Crystal record: HfPdSiP (P4/nmm)

This crystal was built from ZrPtSiP (P4/nmm; itself made from ZrCuSiAs by substitution) by replacing Zr by Hf, then replacing Pt by Pd.

PBEsol: plane-wave DFT (Quantum ESPRESSO), gave the structure
PET-OMAD-S: machine-learned potential, relaxed for itself

Computing times, on virtual CPUs of a shared server
Method | k-points | One run
PBEsol (Quantum ESPRESSO) | 10×10×4 | 2.3 min on 8 CPUs
PET-OMAD-S | n/a | under 1 s on 1 CPU
One run is the wall time to compute the 8-atom cell from scratch, at fixed geometry with those k-points, plus any analysis of its bands, orbitals and charges, which differs between methods.

A machine-learned potential finds that this structure, once disturbed, distorts and gains at least 25 meV per atom. The density of states is a broadened average over interpolated bands, and can be 20% or more from the value at the Fermi level itself. The formation energy's elemental references include orthorhombic P.

The crystal is tetragonal (P4/nmm). Its primitive cell in JSON:
{"lattice_angstrom": [[3.6708, 0.0, 0.0], [0.0, 3.6708, 0.0], [0.0, 0.0, 9.1811]], "species": ["Si", "Si", "P", "P", "Hf", "Hf", "Pd", "Pd"], "fractional": [[0.5, 0.5, 0.0], [0.0, 0.0, 0.0], [0.0, 0.5, 0.3128], [0.5, 0.0, 0.6872], [0.0, 0.5, 0.7708], [0.5, 0.0, 0.2292], [0.0, 0.0, 0.5], [0.5, 0.5, 0.5]]}

At 0 K, PET-OMAD-S finds it unstable, with imaginary vibration at the zone centre (down to 59i cm⁻¹).

Method | Formation energy (eV/atom) | Volume per atom (Å³) | Density of states at E_F (states/eV per atom)
PBEsol | −0.761 | 15.46 | 0.58
PET-OMAD-S | −0.780 | 15.51 | n/a

It has no band gap in PBEsol, and the states at the Fermi level are mainly Pd d and Hf d.